Computed properties of MgRuO4 (P2/c)

The starting structure is a calculated one from the Open Quantum Materials Database.

How was it computed?
Our DFT code relaxed the cell in r2SCAN, with our DFT code's soft PAW datasets, plane waves to 500 eV, Gaussian smearing of 0.1 eV. That geometry also served for the hybrid HSE06 (our DFT code). A copy was also relaxed with PBEsol (our DFT code) and the machine-learned potential MACE-MPA-0.

Computing times, on virtual CPUs of a shared AMD EPYC server
Method | k-points | One run
r2SCAN (our DFT code) | 7×5×6 | 54 s on 1 CPU
r2SCAN (VASP) | 7×5×6 | not given
PBEsol (our DFT code) | 7×5×6 | 37 s on 1 CPU
r2SCAN (our DFT code, second run) | 7×5×6 | 34 s on 1 CPU
HSE03 (our DFT code) | 7×5×6 | 1.9 min on 4 CPUs
HSE06 (our DFT code) | 7×5×6 | 1.9 min on 4 CPUs
MACE-MPA-0 | n/a | under 1 s on 1 CPU
PBEsol+DMFT (w2dynamics) | 8×8×6 | not given
One run is the wall time to compute the 12-atom cell from scratch, at fixed geometry with those k-points, plus any analysis of its bands, orbitals and charges, which differs between methods. DMFT's k-points and times are for primitive cells, which can have fewer atoms, and one run covers its bands and all the iterations of its loop.

HSE06 tends to make a metal's bands too wide and its moments too large, so a GGA is often nearer to measurement. The density of states is a broadened average over interpolated bands, and can be 20% or more from the value at the Fermi level itself.

Where are the atoms?
data_MgRuO4
_symmetry_space_group_name_H-M 'P2/c'
_symmetry_Int_Tables_number 13
_cell_length_a 4.532
_cell_length_b 5.598
_cell_length_c 5.039
_cell_angle_alpha 90
_cell_angle_beta 92.22
_cell_angle_gamma 90
loop_
_atom_site_label
_atom_site_fract_x
_atom_site_fract_y
_atom_site_fract_z
O1 0.238 0.1277 0.1072
O2 0.2865 0.6073 0.0642
Mg1 0 0.1626 0.75
Ru1 0.5 0.3392 0.25

What does the calculation predict?
Formation energy (eV/atom): r2SCAN gives −1.566, PBEsol gives −1.497, MACE-MPA-0 gives −1.573
Volume per atom (Å³): r2SCAN gives 10.64, PBEsol gives 10.63, MACE-MPA-0 gives 11.16
Bulk modulus (GPa): PBEsol gives 143, MACE-MPA-0 gives 114
Density of states within 0.4 eV of E_F (states/eV per atom): r2SCAN gives 0.61, HSE06 gives 0.27, PBEsol gives 0.62
Shear modulus (GPa): PBEsol gives 68, MACE-MPA-0 gives 49
Debye temperature from elasticity (K): PBEsol gives 560, MACE-MPA-0 gives 480

It has no band gap in r2SCAN, and the states at the Fermi level are mainly Ru d and O p. It has none in HSE03 or HSE06 either. Dynamical mean-field theory (PBEsol+DMFT in w2dynamics; U = 4.8 eV and J = 0.62 eV on Ru d; a static U of 8 eV on O p) describes the paramagnet at 600 K. Such results depend on U and J, and some true Mott insulators stay metals. The paramagnet is a metal whose quasiparticles are damped, so its mass enhancement is rough. It has a mass enhancement of 1.5 and no large unscreened d moment.

What is known of its stability?
At 0 K, PBEsol finds no imaginary vibration at the zone centre.